Relaxed structures from a DFT study of S on F's site in CaF2 (Fm-3m)

They can include metastable forms and reference structures, such as a clean host or a free molecule. Learned potentials proposed many of the starting structures, and made any amorphous part.

A periodic cell (Ca20F39S, charge -1), relaxed in r2SCAN:
60
Lattice="-2.7192 5.4383 8.1575 8.1575 5.4383 2.7192 -8.1575 5.4383 -2.7192" pbc="T T T"
S -6.802 6.804 -1.361
F -4.043 4.055 -1.346
Ca -2.703 2.703 -0.004
Ca -2.736 8.142 -0.002
Ca -5.361 5.349 0.078
F -1.364 6.798 1.322
F -1.398 9.496 1.342
F -4.027 4.018 1.41
F -1.377 4.111 1.362
F 1.355 4.258 1.358
F -4.064 6.785 1.388
F 1.36 6.802 1.357
F 4.084 6.796 1.389
F 1.356 9.345 1.354
F -4.093 9.505 1.358
F -6.791 6.808 1.565
Ca 2.702 5.439 2.717
Ca -2.719 5.457 2.72
Ca -5.444 8.168 2.73
Ca -0.004 8.163 2.7
Ca -2.733 10.873 2.71
Ca -0.078 2.815 2.791
F -1.375 6.823 3.993
F -1.412 4.144 4.127
F 1.345 4.105 4.113
F -4.079 6.804 4.076
F 1.325 6.803 4.079
F 3.996 6.779 4.088
F 6.589 6.791 4.08
F -9.525 9.493 4.058
F -6.796 9.536 4.088
F -4.079 9.52 4.076
F -1.362 9.538 4.063
F 1.367 9.489 4.091
F -4.078 12.233 4.076
F -1.388 12.258 4.089
Ca 2.725 8.143 5.434
Ca -2.712 8.168 5.421
Ca -5.425 10.871 5.444
Ca -0.001 10.899 5.418
Ca -2.724 13.583 5.435
Ca 0.002 5.459 5.45
F -1.357 6.816 6.583
F 1.413 9.582 6.739
F -4.09 6.784 6.766
F 1.392 6.816 6.781
F -4.065 9.504 6.792
F -1.345 9.548 6.758
F 4.079 9.519 6.795
F -6.589 12.226 6.794
F -3.997 12.218 6.78
F -1.327 12.244 6.791
F 1.373 12.262 6.877
Ca 0.079 8.252 8.071
Ca 2.718 10.895 8.149
Ca -2.703 10.879 8.151
Ca 0.003 13.601 8.171
F 1.374 9.549 9.505
F 4.024 9.457 9.461
Ca 5.36 10.786 10.796

A periodic cell (Ca20F39S, charge +1), relaxed in r2SCAN:
60
Lattice="-2.7192 5.4383 8.1575 8.1575 5.4383 2.7192 -8.1575 5.4383 -2.7192" pbc="T T T"
S -6.803 6.789 -1.413
Ca -2.692 2.66 -0.037
Ca -5.223 5.184 -0.014
Ca 0.007 5.462 0.013
Ca -2.755 8.103 0.05
Ca -0.202 10.622 -0.032
F -6.827 6.776 0.52
F -1.438 4.171 1.312
F -3.995 3.986 1.405
F 4.132 4.143 1.411
F 1.349 4.209 1.378
F -4.193 6.744 1.398
F 1.353 6.799 1.369
F 1.365 9.348 1.367
F -1.425 9.446 1.415
F -4.097 9.522 1.369
F -1.391 6.805 1.453
Ca -0.226 2.965 2.714
Ca 2.703 5.456 2.723
Ca -5.399 8.238 2.73
Ca -2.734 10.893 2.724
Ca -2.762 5.494 2.768
Ca 0.005 8.131 2.774
F 4.026 6.785 4.049
F 1.293 4.027 4.127
F -1.432 4.194 4.137
F 1.339 6.77 4.113
F 6.653 6.794 4.094
F -4.079 6.871 4.098
F -9.556 9.507 4.072
F -6.778 9.548 4.1
F -4.061 9.535 4.098
F -1.375 9.536 4.079
F 1.4 9.551 4.089
F -4.064 12.241 4.078
F -1.304 12.305 4.087
F -1.356 6.83 4.297
Ca 2.742 8.145 5.435
Ca -0.037 10.863 5.388
Ca -2.73 13.576 5.437
Ca 0.018 5.442 5.526
Ca -2.731 8.2 5.486
Ca -5.399 10.889 5.451
F 1.354 12.273 6.547
F -6.715 9.422 6.735
F 1.427 9.626 6.74
F -4.02 6.731 6.785
F 1.364 6.864 6.812
F -4.047 9.508 6.811
F -1.294 9.492 6.782
F 4.077 9.531 6.797
F -6.649 12.198 6.827
F -4.025 12.227 6.831
F -1.343 12.202 6.784
F -1.334 6.772 7.373
Ca 0.215 8.373 8.136
Ca 2.748 10.919 8.113
Ca -0.004 13.562 8.11
F 1.369 12.221 9.423
F 3.981 9.414 9.459

A periodic cell (Ca20F39S, charge +3), relaxed in r2SCAN:
60
Lattice="-2.7192 5.4383 8.1575 8.1575 5.4383 2.7192 -8.1575 5.4383 -2.7192" pbc="T T T"
F -5.793 6.764 -1.385
Ca -2.616 2.698 -0.128
S -6.374 8.026 -0.109
Ca -5.305 5.062 0.124
Ca -2.671 8.259 0.097
F -4.034 6.721 1.191
F -1.359 4.209 1.266
F -6.613 6.691 1.274
F -3.922 3.946 1.411
F 1.563 3.956 1.376
F 1.411 6.72 1.354
F -1.332 6.866 1.371
F -4.128 9.537 1.382
F -1.311 9.529 1.385
F 1.405 9.529 1.381
Ca -2.721 5.537 2.717
Ca 2.897 5.567 2.688
Ca 0.055 8.114 2.741
Ca -2.67 10.802 2.725
Ca -0.764 2.825 2.792
Ca -5.327 8.115 2.786
F 1.195 3.834 3.886
F -6.738 9.509 3.933
F 4.24 6.788 4.037
F 6.916 6.773 4.017
F -3.988 9.445 4.046
F 1.465 6.631 4.138
F -4.036 6.796 4.051
F -1.294 6.822 4.112
F 1.416 9.396 4.116
F -9.494 9.524 4.107
F -1.288 9.506 4.092
F -4.005 12.178 4.063
F -1.507 4.225 4.23
F -1.411 12.196 4.168
Ca -5.319 10.756 5.304
Ca -2.646 8.149 5.445
Ca -0.015 10.876 5.439
Ca -0.026 5.489 5.523
Ca 2.828 8.074 5.455
Ca -2.822 13.607 5.527
F -4.006 6.77 6.748
F -4.005 9.522 6.737
F -6.711 9.582 6.724
F 1.46 9.585 6.679
F 1.365 12.249 6.714
F 4.094 9.489 6.793
F -1.34 9.605 6.827
F -4.364 12.246 6.792
F -1.431 12.278 6.799
F -1.31 6.848 6.898
F 1.446 6.788 6.921
Ca 0.145 8.318 7.851
Ca 2.782 10.874 8.112
Ca -2.796 10.991 8.084
Ca 0.013 13.589 8.093
Ca -2.693 16.259 8.118
F 1.426 12.264 9.442
F 1.418 9.405 9.45
F 4.083 9.532 9.563

A periodic cell (Ca20F39S, atomic moments summing to 0.7 μB), relaxed in r2SCAN:
60
Lattice="-2.7192 5.4383 8.1575 8.1575 5.4383 2.7192 -8.1575 5.4383 -2.7192" pbc="T T T"
S -6.805 6.815 -1.356
Ca -2.694 2.676 -0.011
Ca -2.745 8.115 0.009
Ca -5.276 5.261 0.077
F -6.799 6.819 1.315
F -4.108 9.492 1.347
F -3.993 3.996 1.421
F -1.384 4.121 1.359
F 1.357 4.218 1.355
F -4.085 6.757 1.388
F -1.365 6.793 1.375
F 1.359 6.802 1.36
F 1.363 9.375 1.357
F -1.407 9.466 1.362
Ca 2.7 5.45 2.721
Ca 0.002 8.146 2.726
Ca -5.456 8.168 2.7
Ca -2.745 10.861 2.713
Ca -0.148 2.893 2.807
Ca -2.724 5.475 2.752
F 1.312 4.114 4.115
F -4.08 6.824 4.08
F -1.361 6.825 4.114
F 1.334 6.8 4.1
F 4.023 6.772 4.071
F 6.643 6.77 4.075
F -9.549 9.499 4.076
F -6.804 9.538 4.09
F -4.078 9.502 4.077
F -1.353 9.542 4.064
F 1.395 9.498 4.082
F -4.079 12.221 4.079
F -1.387 12.282 4.071
F -1.426 4.166 4.157
Ca 2.743 8.133 5.437
Ca -5.41 10.857 5.444
Ca 0.01 10.919 5.369
Ca -2.743 13.573 5.441
Ca -0.008 5.48 5.503
Ca -2.702 8.17 5.453
F 1.422 9.602 6.717
F -4.071 6.758 6.772
F -1.361 6.819 6.849
F 1.385 6.84 6.809
F -6.746 9.457 6.793
F -4.048 9.491 6.808
F 4.077 9.519 6.8
F -1.315 9.554 6.755
F -6.642 12.194 6.807
F -4.024 12.215 6.804
F -1.333 12.238 6.776
F 1.362 12.261 6.762
Ca 0.141 8.333 8.063
Ca 2.721 10.909 8.124
Ca 0 13.579 8.15
Ca -2.871 16.148 8.084
Ca -2.703 10.891 8.152
F 3.998 9.443 9.462
F 1.383 9.552 9.515
F 1.365 12.222 9.501

A periodic cell (Ca20F39S, charge +2, atomic moments summing to 0.7 μB), relaxed in r2SCAN:
60
Lattice="-2.7192 5.4383 8.1575 8.1575 5.4383 2.7192 -8.1575 5.4383 -2.7192" pbc="T T T"
S -6.8 6.764 -1.379
F -4.213 6.781 -1.348
Ca -0.208 10.515 -0.056
Ca -2.629 2.65 -0.042
Ca -0.023 5.487 0.007
Ca -2.811 8.089 0.048
Ca -5.231 5.083 0.057
F -6.832 6.77 0.501
F -1.426 4.163 1.32
F -3.962 3.949 1.428
F 1.358 4.196 1.365
F 4.143 4.163 1.407
F -4.224 6.716 1.385
F 1.358 6.8 1.365
F -1.45 9.424 1.405
F 1.359 9.371 1.364
F -4.101 9.523 1.361
F -1.41 6.8 1.456
Ca 2.739 5.487 2.72
Ca -5.388 8.26 2.745
Ca -2.71 10.897 2.719
Ca -0.212 3.055 2.777
Ca -2.771 5.496 2.775
Ca -0.005 8.112 2.777
F 4.153 6.78 4.043
F 1.321 4.039 4.123
F 1.391 6.773 4.111
F 6.933 6.78 4.072
F -4.08 6.886 4.083
F -9.537 9.523 4.061
F 1.382 9.53 4.103
F -6.79 9.557 4.109
F -4.078 9.581 4.083
F -1.368 9.556 4.057
F -4.078 12.234 4.081
F -1.3 12.338 4.059
F -1.443 4.227 4.164
F -1.334 6.856 4.34
Ca 2.759 8.132 5.449
Ca -2.768 8.256 5.423
Ca -5.445 10.897 5.446
Ca -0.058 10.875 5.388
Ca -2.756 13.567 5.431
Ca 0.054 5.438 5.499
F 1.332 12.296 6.54
F 1.445 9.667 6.715
F -3.939 6.711 6.781
F 1.309 6.901 6.824
F -6.708 9.425 6.76
F -4.056 9.519 6.804
F -1.323 9.482 6.762
F 4.08 9.531 6.801
F -4.154 12.218 6.841
F -1.393 12.211 6.774
F -1.326 6.77 7.61
Ca 0.215 8.496 8.1
Ca 2.77 10.932 8.107
Ca 0.004 13.547 8.108
F 3.96 9.382 9.45
F 1.407 12.236 9.428

A periodic cell (Ca20F39S, charge +5), relaxed in r2SCAN:
60
Lattice="-2.7192 5.4383 8.1575 8.1575 5.4383 2.7192 -8.1575 5.4383 -2.7192" pbc="T T T"
F -5.127 6.812 -1.301
S -5.661 7.937 -0.186
Ca -2.575 2.692 -0.091
Ca -5.315 4.834 0.081
Ca -2.57 8.31 0.159
F -6.771 6.799 0.333
F -4.391 6.824 1.073
F -1.265 4.201 1.323
F 1.385 2.974 1.411
F -3.868 4.009 1.438
F 1.332 6.619 1.404
F -1.457 6.875 1.434
F 1.371 9.494 1.362
F -4.101 9.556 1.359
F -1.291 9.555 1.435
F 3.681 3.758 1.472
Ca -0.558 2.825 2.816
Ca -2.667 5.488 2.801
Ca 2.852 5.715 2.815
Ca 0.006 8.118 2.806
Ca -2.639 10.874 2.767
Ca -5.333 8.296 2.885
F 1.418 3.759 3.717
F 6.964 6.799 4.04
F -4.025 6.874 3.968
F -6.792 9.553 3.982
F 4.248 6.856 4.084
F -9.564 9.515 4.109
F -3.983 9.538 4.083
F -3.985 12.226 4.106
F -1.415 4.184 4.22
F 1.431 6.733 4.196
F -1.316 6.82 4.183
F -1.312 9.514 4.151
F 1.373 9.5 4.192
F -1.327 12.231 4.175
Ca -5.329 10.799 5.349
Ca -0.056 5.486 5.548
Ca 2.869 8.129 5.51
Ca -2.686 8.183 5.458
Ca -0.106 10.872 5.516
Ca -2.823 13.636 5.522
F 1.349 12.309 6.541
F -4.019 6.799 6.721
F -6.709 9.482 6.702
F -4.037 9.554 6.768
F 1.474 9.649 6.768
F 4.126 9.56 6.818
F -4.407 12.301 6.829
F -1.472 12.28 6.814
F 1.472 6.787 6.885
F -1.406 9.621 6.93
F -1.347 6.801 6.967
Ca 0.115 8.271 7.655
Ca 2.813 11.013 8.024
Ca -2.886 11.054 8.081
Ca -0.027 13.56 8.076
F 1.394 12.184 9.422
F 3.894 9.578 9.526
Ca 5.371 10.792 10.799

A periodic cell (Ca20F39S, charge +4, atomic moments summing to 0.8 μB), relaxed in r2SCAN:
60
Lattice="-2.7192 5.4383 8.1575 8.1575 5.4383 2.7192 -8.1575 5.4383 -2.7192" pbc="T T T"
Ca -5.31 4.919 -0.053
S -5.534 7.941 -0.15
Ca -2.578 2.669 -0.033
Ca -2.51 8.325 0.157
F -6.73 6.828 0.466
F -4.308 6.912 1.024
F 1.344 9.445 1.326
F -3.902 4.08 1.394
F -1.27 4.186 1.36
F 1.325 6.585 1.391
F -1.427 6.866 1.429
F -4.053 9.574 1.393
F 1.433 3.06 1.459
F -1.282 9.611 1.454
F 3.774 3.665 1.551
Ca -2.687 5.495 2.781
Ca 0 8.152 2.797
Ca -2.659 10.921 2.804
Ca -0.44 2.861 2.881
Ca 2.78 5.65 2.873
Ca -5.419 8.383 2.872
F -4.061 6.92 3.916
F 1.257 4.062 3.997
F -1.343 6.829 4.149
F 7.005 6.823 4.08
F 1.402 6.872 4.119
F 4.221 6.86 4.101
F -9.563 9.481 4.097
F -1.343 9.52 4.146
F -6.863 9.552 4.09
F -4.05 9.596 4.115
F -4.029 12.263 4.119
F -1.501 4.179 4.209
F 1.378 9.605 4.157
F -1.315 12.246 4.194
Ca -2.72 8.201 5.449
Ca -5.456 10.849 5.417
Ca -0.042 5.453 5.476
Ca 2.838 8.188 5.463
Ca -0.101 10.829 5.528
Ca -2.829 13.628 5.505
F -7.476 11.856 6.467
F 1.341 12.297 6.538
F -4.041 6.809 6.728
F 1.487 6.771 6.68
F -6.705 9.266 6.733
F -4.073 9.561 6.792
F 1.433 9.613 6.822
F 4.087 9.587 6.794
F -1.469 12.237 6.808
F -4.348 12.311 6.839
F -1.383 6.773 6.884
F -1.391 9.545 6.958
Ca 0.131 8.116 7.721
Ca 2.806 11.027 8.006
Ca -2.867 10.999 8.083
Ca -0.035 13.503 8.095
F 1.356 12.037 9.445
F 3.914 9.6 9.503
Ca 5.399 10.811 10.794

A periodic cell (Ca20F39S, charge +3), relaxed in r2SCAN:
60
Lattice="-2.7192 5.4383 8.1575 8.1575 5.4383 2.7192 -8.1575 5.4383 -2.7192" pbc="T T T"
F -6.33 6.713 -1.279
Ca -2.643 2.754 -0.081
S -7.887 6.679 0.011
Ca -5.325 5.118 0.098
Ca -2.607 8.26 0.106
F -4.1 6.772 1.146
F -1.473 4.32 1.181
F 1.475 4.256 1.244
F 1.393 6.816 1.34
F -1.072 1.463 1.382
F 4.143 3.937 1.392
F -4.008 3.972 1.427
F -6.73 6.639 1.404
F -1.32 6.883 1.406
F -4.034 9.507 1.376
F 1.447 9.481 1.358
F -1.27 9.612 1.369
Ca -0.045 3.803 2.674
Ca 2.881 5.521 2.714
Ca -2.817 5.553 2.712
Ca -5.393 8.183 2.737
Ca -2.711 10.774 2.708
Ca 0.073 8.162 2.759
F -1.069 12.242 3.918
F -3.992 9.458 4.032
F -4.077 6.828 4.062
F -1.274 6.804 4.101
F 1.476 6.771 4.148
F 4.29 6.773 4.058
F -9.442 9.501 4.071
F -6.718 9.507 4.085
F -1.306 9.565 4.106
F -3.867 12.194 4.085
F -1.477 4.239 4.192
F 1.466 4.159 4.151
F 1.422 9.449 4.173
Ca -5.262 10.772 5.345
Ca -2.653 8.12 5.44
Ca -10.766 10.79 5.351
Ca 2.823 8.095 5.513
Ca -2.768 13.685 5.465
Ca 0.088 5.525 5.583
Ca 0.043 10.731 5.582
F -1.395 12.249 6.641
F -3.981 9.51 6.729
F 1.372 12.21 6.744
F -4.007 6.769 6.838
F -1.355 9.519 6.812
F 1.416 9.488 6.843
F 4.07 9.54 6.813
F -6.679 9.643 6.775
F -4.294 12.282 6.784
F -1.288 6.826 6.881
F 1.463 6.806 7.06
Ca -2.738 11.027 8.017
Ca 0.011 8.278 8.113
Ca 0.047 13.578 8.111
Ca 2.76 10.887 8.167
F 4.129 9.534 9.543
F 1.424 12.278 9.481

A periodic cell (Ca20F39S, charge +2, atomic moments summing to 0.8 μB), relaxed in r2SCAN:
60
Lattice="-2.7192 5.4383 8.1575 8.1575 5.4383 2.7192 -8.1575 5.4383 -2.7192" pbc="T T T"
F -4.099 4.032 -1.319
F -4.246 6.622 -1.295
Ca -2.678 2.684 -0.019
Ca -0.095 5.504 -0.01
Ca -2.792 8.137 0.05
Ca -0.243 10.641 -0.044
Ca -5.419 5.184 0.216
F -6.839 6.771 1.056
F -1.391 4.098 1.335
F 1.313 4.086 1.323
F -4.133 6.737 1.343
F -4.136 9.52 1.337
F -4.017 3.995 1.426
F 4.115 4.14 1.383
F -1.408 6.798 1.405
F 1.331 6.82 1.362
F -1.47 9.445 1.373
F 1.242 9.58 1.436
Ca -0.097 2.832 2.727
Ca 2.711 5.494 2.738
Ca -5.471 8.175 2.656
Ca -2.747 10.88 2.7
Ca -2.73 5.445 2.752
Ca -0.048 8.119 2.764
F 1.324 4.073 4.042
F 4.138 6.793 4.05
F 6.998 6.766 4.046
F -4.095 6.85 4.025
F -4.111 9.519 4.03
F -1.385 9.555 4.029
F -1.437 12.311 4.017
F -1.389 4.112 4.094
F 1.373 6.77 4.133
F 1.303 9.432 4.132
F -9.595 9.512 4.067
F -6.81 9.59 4.051
F -4.149 12.2 4.076
F -1.374 6.812 4.215
Ca -0.051 11.01 5.29
Ca 0.004 5.388 5.398
Ca -2.788 8.227 5.361
Ca 2.761 8.151 5.444
Ca -5.418 10.8 5.411
Ca -2.79 13.577 5.423
S -8.441 11.825 5.735
F -1.448 9.63 6.645
F 1.477 9.798 6.622
F 1.288 12.351 6.687
F -4.019 6.778 6.767
F -4.1 9.505 6.78
F 4.082 9.53 6.812
F -4.233 12.222 6.807
F -1.426 12.253 6.784
F 1.272 7.061 6.86
F -1.413 6.687 7.011
Ca 0.085 8.872 7.967
Ca 2.769 10.986 8.103
Ca -0.04 13.621 8.142
F 3.955 9.44 9.469
F 1.355 12.237 9.459

A periodic cell (Ca20F39S, charge +2, atomic moments summing to 0.8 μB), relaxed in r2SCAN:
60
Lattice="-2.7192 5.4383 8.1575 8.1575 5.4383 2.7192 -8.1575 5.4383 -2.7192" pbc="T T T"
F -4.723 6.796 -1.347
S -5.748 7.92 -0.231
Ca -2.676 2.695 -0.062
Ca -2.74 8.2 0.071
Ca -5.383 5.104 0.208
F 1.352 4.29 1.19
F -1.391 4.114 1.316
F -3.988 3.928 1.439
F -6.759 6.561 1.432
F -3.996 6.644 1.353
F -1.356 6.816 1.391
F 1.387 6.949 1.373
F -1.365 9.497 1.353
F -4.076 9.554 1.412
F 1.341 9.736 1.379
Ca 2.79 5.539 2.632
Ca -0.309 2.769 2.709
Ca -0.023 8.135 2.735
Ca -2.708 10.842 2.72
Ca -2.68 5.426 2.766
Ca -5.37 8.074 2.765
F 1.504 3.692 3.719
F -6.788 9.529 3.924
F 4.168 6.77 4.037
F 6.927 6.767 4.023
F -1.311 4.129 4.149
F 1.399 6.553 4.136
F -4.042 6.773 4.066
F 1.363 9.282 4.114
F -9.548 9.521 4.083
F -4.074 9.463 4.082
F -1.352 9.531 4.053
F -4.065 12.161 4.085
F -1.404 12.261 4.075
F -1.34 6.823 4.167
Ca -2.726 8.166 5.44
Ca -5.43 10.8 5.366
Ca -0.063 10.9 5.431
Ca 2.773 8.047 5.459
Ca -2.784 13.579 5.458
Ca -0.064 5.512 5.555
F -1.426 9.591 6.701
F 1.416 9.601 6.671
F -4.067 6.774 6.751
F -6.783 9.544 6.776
F -4.082 9.523 6.775
F 4.106 9.477 6.801
F -4.327 12.239 6.794
F -1.433 12.271 6.795
F 1.332 12.273 6.796
F 1.361 6.845 6.891
F -1.376 6.842 7.012
Ca 0.018 8.41 7.902
Ca 2.746 10.89 8.095
Ca -2.802 10.97 8.111
Ca -0.008 13.634 8.119
F 1.418 9.528 9.403
F 4.041 9.48 9.514
F 1.392 12.274 9.458
Ca 5.353 10.788 10.801

A periodic cell (Ca39F77S, charge -1), relaxed in r2SCAN:
117
Lattice="-8.1575 5.4383 8.1575 -8.1575 -8.1575 5.4383 8.1575 5.4383 8.1575" pbc="T T T"
F -1.401 -1.396 1.346
Ca -2.731 0.006 2.719
F -4.011 -4.009 4.01
F -1.353 -1.353 4.071
F -4.084 -1.338 4.087
F -4.09 1.375 4.084
F -1.398 1.377 4.117
F 1.364 1.352 4.295
Ca -5.348 -5.348 5.346
Ca -2.7 -2.696 5.429
Ca -5.438 0.013 5.44
Ca 0.003 0.004 5.445
Ca 2.715 2.714 5.448
Ca -2.739 2.727 5.461
S -6.802 -6.797 6.797
F -4.039 -4.041 6.78
F -6.798 -3.86 6.798
F -1.359 -1.356 6.799
F -6.793 -1.27 6.796
F -4.069 -1.345 6.792
F -6.801 1.386 6.789
F -4.08 1.358 6.802
F -1.369 1.363 6.811
F -6.815 4.058 6.761
F -4.085 4.084 6.804
F -1.355 4.071 6.818
F 1.35 4.08 6.812
F 4.062 4.079 6.804
F 1.354 1.36 6.886
Ca -8.247 -5.353 8.242
Ca -5.44 -2.713 8.15
Ca -8.148 0 8.157
Ca -2.72 0 8.157
Ca -5.442 2.713 8.164
Ca -0.001 2.716 8.169
Ca -2.707 5.438 8.164
Ca 2.713 5.438 8.158
F -4.086 -4.085 9.509
F -6.799 -1.385 9.524
F -4.079 -1.359 9.512
F -1.369 -1.366 9.501
F -9.512 -1.347 9.514
F -6.794 1.271 9.521
F -4.071 1.345 9.519
F -9.521 1.355 9.506
F -1.362 1.353 9.516
F 1.362 1.367 9.539
F -6.803 3.861 9.511
F -4.04 4.04 9.536
F -1.345 4.069 9.532
F 1.359 4.082 9.519
F 4.069 4.079 9.51
F -6.814 -4.057 9.555
F -9.584 -4.015 9.582
Ca -8.16 -2.71 10.897
Ca -2.74 -2.728 10.853
Ca -10.856 0.005 10.861
Ca -5.438 -0.012 10.874
Ca 0.002 -0.007 10.869
Ca -8.153 2.707 10.872
Ca -2.7 2.696 10.884
Ca 2.721 2.741 10.865
Ca 0.007 5.439 10.876
Ca -5.348 5.35 10.965
F -9.504 -1.354 12.233
F -6.797 -1.362 12.241
F -4.091 -1.376 12.227
F -1.397 -1.379 12.198
F -12.194 -1.345 12.202
F -6.788 1.342 12.24
F -4.083 1.338 12.23
F -9.501 1.354 12.239
F -1.354 1.352 12.241
F 1.371 1.401 12.211
F -1.344 4.083 12.235
F 1.37 4.097 12.232
F -1.348 6.791 12.237
F 1.359 6.8 12.234
F -6.784 4.038 12.26
F -4.012 4.011 12.3
F -4.038 6.783 12.272
Ca -8.15 -0.002 13.597
Ca -2.73 -0.007 13.595
Ca -5.435 2.697 13.605
Ca 0.005 2.73 13.599
Ca -2.699 5.432 13.611
Ca -0.003 8.149 13.576
F -9.504 1.366 14.939
F -6.795 4.068 14.93
F -1.426 9.453 14.887
F -12.017 -1.361 14.956
F -9.433 -1.362 14.956
F -6.796 -1.36 14.955
F -4.16 -1.358 14.956
F -1.575 -1.361 14.954
F -6.798 1.354 14.954
F -4.087 1.361 14.961
F -1.398 1.392 14.97
F -4.084 4.081 14.97
F -1.359 4.081 14.963
F -4.076 6.785 14.957
F -1.356 6.784 14.959
Ca -0.091 10.789 16.232
Ca -10.865 -0.001 16.308
Ca -5.445 0 16.315
Ca -8.158 2.72 16.302
Ca -2.738 2.734 16.32
Ca -5.447 5.437 16.315
Ca -2.74 8.141 16.309
F -6.804 4.076 17.587
F -9.514 1.366 17.654
F -6.807 1.357 17.657
F -4.095 1.359 17.671
F -4.075 4.088 17.67
F -4.085 6.796 17.66
Ca -5.442 2.723 19.024
F -6.788 4.09 20.174

A periodic cell (Ca39F77S, charge +1), relaxed in r2SCAN:
117
Lattice="-8.1575 5.4383 8.1575 -8.1575 -8.1575 5.4383 8.1575 5.4383 8.1575" pbc="T T T"
F -1.425 -1.422 1.403
Ca -2.755 0.019 2.733
F 1.357 1.357 3.243
F -3.981 -3.968 4.015
F -4.077 -1.329 4.083
F -1.343 -1.338 4.075
F -4.059 1.387 4.087
F -1.29 1.426 4.108
F -6.799 -6.793 4.651
Ca -5.224 -5.21 5.39
Ca -2.676 -2.67 5.445
Ca -5.438 0.013 5.433
Ca 2.766 2.781 5.434
Ca -0.057 -0.048 5.461
Ca -2.741 2.729 5.465
F 1.353 1.368 6.571
S -6.796 -6.795 6.767
F -4.014 -4.014 6.821
F -6.809 -3.907 6.776
F -1.353 -1.357 6.814
F -6.798 -1.288 6.79
F -4.074 -1.341 6.79
F -1.368 1.347 6.806
F -6.807 1.393 6.789
F -4.082 1.361 6.801
F -6.861 4.108 6.798
F -4.09 4.092 6.817
F -1.355 4.075 6.782
F 1.363 4.087 6.784
F 4.057 4.085 6.792
Ca -8.403 -5.196 8.138
Ca -0.004 2.729 8.118
Ca -5.446 -2.687 8.153
Ca -8.158 -0.001 8.152
Ca -2.731 -0.002 8.162
Ca -5.444 2.678 8.152
F 1.342 1.36 9.435
F -6.863 -4.152 9.523
F -4.092 -4.087 9.498
F -9.622 -3.978 9.549
F -6.806 -1.408 9.519
F -4.091 -1.364 9.513
F -9.523 -1.339 9.51
F -1.363 -1.349 9.522
F -6.801 1.287 9.525
F -4.074 1.332 9.525
F -1.338 1.343 9.512
F -9.517 1.36 9.512
F -6.774 3.907 9.548
F -3.984 3.989 9.473
F -1.331 4.067 9.502
F 1.356 4.077 9.493
F 4.073 4.091 9.501
Ca -2.744 -2.72 10.844
Ca 2.723 2.76 10.834
Ca -8.167 -2.693 10.891
Ca -10.848 0.013 10.855
Ca -5.446 -0.007 10.88
Ca -0.028 0.027 10.892
Ca -8.149 2.687 10.896
Ca -2.661 2.662 10.87
Ca -5.196 5.195 10.875
Ca 0.007 5.438 10.86
F -4.074 -1.374 12.222
F -1.341 -1.415 12.214
F -12.256 -1.3 12.222
F -9.52 -1.343 12.231
F -6.803 -1.341 12.237
F -4.08 1.336 12.233
F -1.334 1.337 12.242
F 1.42 1.341 12.177
F -1.344 4.083 12.216
F 1.376 4.076 12.214
F -1.388 6.787 12.236
F 1.353 6.794 12.235
F -9.499 1.365 12.253
F -6.783 1.388 12.255
F -3.984 3.973 12.283
F -6.737 4.155 12.296
F -4.151 6.74 12.261
Ca -10.829 -2.714 13.581
Ca -5.451 -2.702 13.597
Ca -8.149 0.012 13.613
Ca -2.768 -0.003 13.582
Ca -5.439 2.698 13.634
Ca 0.005 2.771 13.568
Ca -2.706 5.431 13.616
Ca -0.013 8.128 13.575
F -1.456 1.455 14.898
F -1.465 9.421 14.905
F -12.069 -1.376 14.962
F -9.465 -1.355 14.955
F -6.8 -1.352 14.955
F -4.139 -1.35 14.959
F -1.525 -1.342 14.962
F -9.505 1.376 14.965
F -6.81 1.376 14.98
F -4.103 1.366 14.973
F -6.826 4.085 15.032
F -4.114 4.107 14.959
F -1.366 4.09 14.953
F -4.108 6.802 14.958
F -1.373 6.78 14.963
Ca -10.849 -0.002 16.318
Ca -5.454 0.005 16.322
Ca -2.787 2.782 16.313
Ca -5.458 5.438 16.316
Ca -2.77 8.11 16.322
Ca -0.228 10.663 16.284
Ca -8.162 2.71 16.36
F -9.523 1.359 17.68
F -6.803 1.364 17.699
F -4.111 1.375 17.695
F -4.111 4.094 17.682
F -4.107 6.784 17.67
F -6.805 4.079 17.866
Ca -5.414 2.69 19.074
